Relaxed structures: VS2

Hydrostatic pressure was applied to VS2. The atoms and the lattice relaxed at each pressure.

VS2 (P-3m1), relaxed in LDA (SIESTA):
{"group": "P-3m1", "cell": {"a": 3.123, "c": 5.539}, "sites": [["S", "2d", "1/3", "2/3", 0.2643], ["V", "1a", 0, 0, 0]]}

VS2 (P-3m1), at 1.5 GPa, relaxed in r2SCAN+D3(BJ) (VASP):
{"group": "P-3m1", "cell": {"a": 3.161, "c": 5.657}, "sites": [["S", "2d", "1/3", "2/3", 0.2557], ["V", "1a", 0, 0, 0]]}

VS2 (P-3m1), at 1.5 GPa, relaxed in rev-vdW-DF2 (Quantum ESPRESSO):
{"group": "P-3m1", "cell": {"a": 3.154, "c": 5.644}, "sites": [["S", "2d", "1/3", "2/3", 0.2596], ["V", "1a", 0, 0, 0]]}

VS2 (P-3m1), at 1.5 GPa, relaxed in SCAN+rVV10 (VASP):
{"group": "P-3m1", "cell": {"a": 3.161, "c": 5.707}, "sites": [["S", "2d", "1/3", "2/3", 0.2534], ["V", "1a", 0, 0, 0]]}

VS2 (P-3m1), at 1.5 GPa, relaxed in LDA (SIESTA):
{"group": "P-3m1", "cell": {"a": 3.112, "c": 5.433}, "sites": [["S", "2d", "1/3", "2/3", 0.2693], ["V", "1a", 0, 0, 0]]}

VS2 (P-3m1), at 3 GPa, relaxed in r2SCAN+D3(BJ) (VASP):
{"group": "P-3m1", "cell": {"a": 3.147, "c": 5.565}, "sites": [["S", "2d", "1/3", "2/3", 0.2599], ["V", "1a", 0, 0, 0]]}

VS2 (P-3m1), at 3 GPa, relaxed in rev-vdW-DF2 (Quantum ESPRESSO):
{"group": "P-3m1", "cell": {"a": 3.14, "c": 5.551}, "sites": [["S", "2d", "1/3", "2/3", 0.264], ["V", "1a", 0, 0, 0]]}

VS2 (P-3m1), at 3 GPa, relaxed in SCAN+rVV10 (VASP):
{"group": "P-3m1", "cell": {"a": 3.144, "c": 5.663}, "sites": [["S", "2d", "1/3", "2/3", 0.2557], ["V", "1a", 0, 0, 0]]}

VS2 (P-3m1), at 3 GPa, relaxed in LDA (SIESTA):
{"group": "P-3m1", "cell": {"a": 3.1, "c": 5.356}, "sites": [["S", "2d", "1/3", "2/3", 0.2731], ["V", "1a", 0, 0, 0]]}

VS2 (P-3m1), at 4.5 GPa, relaxed in r2SCAN+D3(BJ) (VASP):
{"group": "P-3m1", "cell": {"a": 3.134, "c": 5.492}, "sites": [["S", "2d", "1/3", "2/3", 0.2634], ["V", "1a", 0, 0, 0]]}

VS2 (P-3m1), at 4.5 GPa, relaxed in rev-vdW-DF2 (Quantum ESPRESSO):
{"group": "P-3m1", "cell": {"a": 3.128, "c": 5.476}, "sites": [["S", "2d", "1/3", "2/3", 0.2676], ["V", "1a", 0, 0, 0]]}

VS2 (P-3m1), at 4.5 GPa, relaxed in SCAN+rVV10 (VASP):
{"group": "P-3m1", "cell": {"a": 3.135, "c": 5.559}, "sites": [["S", "2d", "1/3", "2/3", 0.2602], ["V", "1a", 0, 0, 0]]}

VS2 (P-3m1), at 4.5 GPa, relaxed in LDA (SIESTA):
{"group": "P-3m1", "cell": {"a": 3.088, "c": 5.298}, "sites": [["S", "2d", "1/3", "2/3", 0.2761], ["V", "1a", 0, 0, 0]]}

VS2 (P-3m1), at 6 GPa, relaxed in r2SCAN+D3(BJ) (VASP):
{"group": "P-3m1", "cell": {"a": 3.122, "c": 5.431}, "sites": [["S", "2d", "1/3", "2/3", 0.2663], ["V", "1a", 0, 0, 0]]}

VS2 (P-3m1), at 6 GPa, relaxed in rev-vdW-DF2 (Quantum ESPRESSO):
{"group": "P-3m1", "cell": {"a": 3.116, "c": 5.409}, "sites": [["S", "2d", "1/3", "2/3", 0.2708], ["V", "1a", 0, 0, 0]]}

VS2 (P-3m1), at 6 GPa, relaxed in SCAN+rVV10 (VASP):
{"group": "P-3m1", "cell": {"a": 3.121, "c": 5.484}, "sites": [["S", "2d", "1/3", "2/3", 0.264], ["V", "1a", 0, 0, 0]]}

VS2 (P-3m1), at 6 GPa, relaxed in LDA (SIESTA):
{"group": "P-3m1", "cell": {"a": 3.077, "c": 5.251}, "sites": [["S", "2d", "1/3", "2/3", 0.2785], ["V", "1a", 0, 0, 0]]}
